Computed properties of Ti2Cu3Ru (Cmmm)

This crystal was modelled from Ti2Cu3Al (Cmmm; itself made from TiCu by substitution) by replacing Al by Ru.

Method
Structure relaxed by PBEsol in our DFT code. Relaxed separately: the hybrid HSE06 (our DFT code), the hybrid HSE12s (our DFT code) and BEEF-vdW (VASP).

Computing times, on virtual CPUs of a shared AMD EPYC server
Method | k-points | One run
PBEsol (our DFT code) | 10×10×13 | 64 s on 1 CPU
BEEF-vdW (VASP) | 10×10×13 | not given
r2SCAN (our DFT code) | 10×10×13 | 66 s on 1 CPU
HSE06 (our DFT code) | 8×8×11 | 47 s on 8 CPUs
HSE12s (our DFT code) | 8×8×11 | 53 s on 8 CPUs
PBEsol+DMFT (w2dynamics) | 10×8×10 | not given
One run is the wall time to compute the 6-atom cell from scratch, at fixed geometry with those k-points, plus any analysis of its bands, orbitals and charges, which differs between methods. DMFT's k-points and times are for primitive cells, which can have fewer atoms, and one run covers its bands and all the iterations of its loop.

The cell's proportions changed by 47% as it relaxed. HSE06 tends to make a metal's bands too wide and its moments too large, so a GGA is often nearer to measurement. HSE12s tends to make a metal's bands too wide and its moments too large, so a GGA is often nearer to measurement. HSE12s is a refit of the screened hybrid HSE06, with more exact exchange of half the range. BEEF-vdW is a GGA with nonlocal correlation for dispersion forces, fitted with surface chemistry in mind. The density of states is a broadened average over interpolated bands, and can be 20% or more from the value at the Fermi level itself.

Structure
The crystal is orthorhombic (Cmmm). Its primitive cell in fractional coordinates:
a, b, c = 5.799, 5.799, 3.969 Å; α, β, γ = 90°, 90°, 143.82°
Ru 0 0 0
Ti 0.6545 0.3455 0
Ti 0.3455 0.6545 0
Cu 0.5 0.5 0.5
Cu 0.832 0.168 0.5
Cu 0.168 0.832 0.5

Properties
Formation energy (eV/atom): PBEsol gives −0.158, HSE06 gives −0.130, BEEF-vdW gives −0.129
Volume per atom (Å³): PBEsol gives 13.13, HSE06 gives 13.54, HSE12s gives 13.58, BEEF-vdW gives 13.91
Bulk modulus (GPa): PBEsol gives 169
Density of states at E_F (states/eV per atom): PBEsol gives 0.89, HSE06 gives 0.56, HSE12s gives 0.60, BEEF-vdW gives 0.97
Shear modulus (GPa): PBEsol gives 59
Debye temperature from elasticity (K): PBEsol gives 380
Highest phonon at Γ (cm⁻¹): PBEsol gives 292

It has no band gap in PBEsol. It has none in HSE06 or HSE12s either. The machine-learned potential SevenNet-l3i5 has no result, as it relaxes the parent to another structure. Dynamical mean-field theory (PBEsol+DMFT in w2dynamics; U = 4.7 eV and J = 0.62 eV on Ru d; U = 3.7 eV and J = 0.57 eV on Ti d) describes the paramagnet at 600 K. Such results depend on U and J. The paramagnet is a Fermi liquid. It has a mass enhancement of 1.2 and no large unscreened d moment.

Stability
At 0 K, PBEsol finds no imaginary vibration at the zone centre.